Relaxed structures: Ge2STe

Films of Ge2STe with (010) faces were cut to different thicknesses. Each has the bulk's composition, and bare surfaces. Indices refer to the conventional cell of the ordered crystal (Cm). On the hexagonal axes of the simpler crystal in which S and Te aren't told apart, (010) is of the type {11-20}. The in-plane lattice was held at the bulk's, and all atoms relaxed.

The (010) surface of Ge2STe (Cm), 4.0 Å film, relaxed in PBE (GPAW):
8
Lattice="6.8922 0.0009 0 -2.3985 7.0732 0 0 0 15.0149" pbc="T T F"
Te 3.478 5.152 6.457
Ge 5.701 3.499 6.651
Ge 3.219 0.025 6.764
S 1.241 1.49 6.92
S 0.041 5.027 8.095
Ge 2.02 3.562 8.251
Ge 4.502 7.036 8.364
Te 4.677 1.615 8.558

The (010) surface of Ge2STe (Cm), 6.0 Å film, relaxed in PBE (GPAW):
12
Lattice="6.8922 0.0009 0 -2.3985 7.0732 0 0 0 17.0299" pbc="T T F"
Te 3.436 4.97 6.418
Ge 3.057 0.045 6.676
Ge -1.198 3.77 6.702
S 1.249 1.34 6.756
Te 4.701 1.71 8.515
Ge 2.341 3.325 8.515
S -0.063 5.356 8.515
Ge -2.223 6.929 8.515
S 1.249 1.34 10.273
Ge -1.198 3.77 10.328
Ge 3.057 0.045 10.354
Te 3.436 4.97 10.612
